Tetragonal Sn2MnO4 from first principles

This crystal was derived from Sn2TiO4 (P42/mbc) by replacing Ti by Mn.

Method
Structure relaxed by r2SCAN in a DFT program. Relaxed separately: PBEsol and the machine-learned potential CHGNet 0.3.0.

Computing times, on virtual CPUs of a shared Intel Xeon server
Method | k-points | One run
r2SCAN | 4×4×5 | 2.3 min on 8 CPUs
PBEsol | 4×4×5 | 3.8 min on 2 CPUs
HSE06 | 4×4×5 | 3 min on 16 CPUs
CHGNet 0.3.0 | n/a | under 1 s on 1 CPU
One run is the wall time to compute the 28-atom cell from scratch, at fixed geometry with those k-points, plus any analysis of its bands, orbitals and charges, which differs between methods.

A machine-learned potential finds that this structure, once disturbed, distorts and gains at least 15 meV per atom. r2SCAN often misses the gap of magnetic compounds like this one. The formation energy's elemental references include antiferromagnetic fcc Mn. The density of states is a broadened average over interpolated bands, and can be 20% or more from the value at the Fermi level itself. Bulk Sn2MnO4 was computed with parallel spins. At its relaxed geometry under PBEsol, the lower of two antiparallel starts ends about 20 meV per magnetic atom lower, so the moment, gap and stability given are not the ground state's.

Properties
Property | r2SCAN | PBEsol | CHGNet 0.3.0
Formation energy (eV/atom) | −1.651 | −1.517 | n/a
Spin moment per atom (μB) | 0.43 | 0.42 | n/a
Volume per atom (Å³) | 14.52 | 14.22 | 15.10
Density of states within 0.4 eV of E_F (states/eV per atom) | 0.09 | 0.20 | n/a
Highest phonon at Γ (cm⁻¹) | 642 | 623 | 449

It has no band gap in r2SCAN.

Stability
At 0 K, r2SCAN finds no imaginary vibration at the zone centre, though PBEsol finds a vibration that is very soft or unstable.

Structure
data_Sn2MnO4
_symmetry_space_group_name_H-M 'P42/mbc'
_symmetry_Int_Tables_number 135
_cell_length_a 8.384
_cell_length_b 8.384
_cell_length_c 5.786
_cell_angle_alpha 90
_cell_angle_beta 90
_cell_angle_gamma 90
loop_
_atom_site_label
_atom_site_fract_x
_atom_site_fract_y
_atom_site_fract_z
O1 0.1609 0.3391 0.25
O2 0.4014 0.1153 0
Mn1 0 0.5 0.25
Sn1 0.1422 0.1615 0